Relaxed structures: PtSi

The crystal structure of PtSi was changed from Pnma to zinc blende or wurtzite. The composition was held, and the atoms and the lattice relaxed within each structure's symmetry.

PtSi (F-43m), unstable to distortion according to a learned potential, relaxed in PBE:
{"group": "F-43m", "cell": {"a": 5.429}, "sites": [["Pt", "4a", 0, 0, 0], ["Si", "4d", 0.25, 0.25, 0.75]]}

PtSi (P63mc), unstable to distortion according to a learned potential, relaxed in PBE:
{"group": "P6_3mc", "cell": {"a": 3.634, "c": 6.882}, "sites": [["Pt", "2b", "1/3", "2/3", 0.014], ["Si", "2b", "1/3", "2/3", 0.362]]}
